Relaxed structures: Zn3HgS2Te2

The amount of Cl in Zn3HgS2Te2 was varied, by putting it in place of one S atom (next to 4 Zn) in cells of 32 and 16 atoms. In each cell the atoms and the lattice relaxed.

Cl substituting for S (next to 4 Zn) in Zn3HgS2Te2 (P3m1), 12.5% Cl, relaxed in PBEsol (VASP):
32
Lattice="8.4084 -0.0182 -0.0133 -4.22 7.3092 0 -0.0215 -0.0124 13.4638" pbc="T T T"
Te 4.269 2.465 2.588
Te 0.021 2.423 2.667
Te -2.111 6.116 2.667
Te 2.08 6.074 2.706
Zn 2.184 1.261 3.491
Zn 6.316 1.21 3.58
Zn -0.041 4.849 3.579
Zn 4.206 4.864 3.58
S 6.243 1.194 5.914
Cl 2.315 1.336 5.877
S -0.051 4.843 5.921
S 4.156 4.81 5.914
Zn 4.343 2.507 6.567
Zn 2.077 6.072 6.569
Zn -0.489 2.665 6.676
Zn -2.156 5.553 6.676
Te -0.024 2.424 9.207
Te 4.211 2.431 9.182
Te -2.133 6.076 9.207
Te 2.066 6.066 9.192
Zn 2.114 1.22 10.119
Zn 6.288 1.177 10.164
Zn -0.027 4.857 10.176
Zn 4.163 4.857 10.164
S 2.074 1.197 12.424
S 6.29 1.174 12.463
S -0.035 4.852 12.476
S 4.162 4.86 12.463
Hg 4.184 2.416 13.218
Hg -0.02 2.421 13.295
Hg -2.133 6.082 13.295
Hg 2.062 6.063 13.347

Cl substituting for S (next to 4 Zn) in Zn3HgS2Te2 (P3m1), 25% Cl, relaxed in PBEsol (VASP):
16
Lattice="4.2247 0 0 -2.1124 3.6587 0 0 0 26.917" pbc="T T T"
Te 0 2.439 2.64
Zn 2.112 1.22 3.445
Cl 2.112 1.22 5.903
Zn 0 2.439 6.635
Te 0 2.439 9.27
Zn 2.112 1.22 10.235
S 2.112 1.22 12.53
Hg 0 2.439 13.384
Te 0 2.439 16.171
Zn 2.112 1.22 17.115
S 2.112 1.22 19.433
Zn 0 2.439 20.01
Te 0 2.439 22.646
Zn 2.112 1.22 23.574
S 2.112 1.22 25.905
Hg 0 2.439 26.628
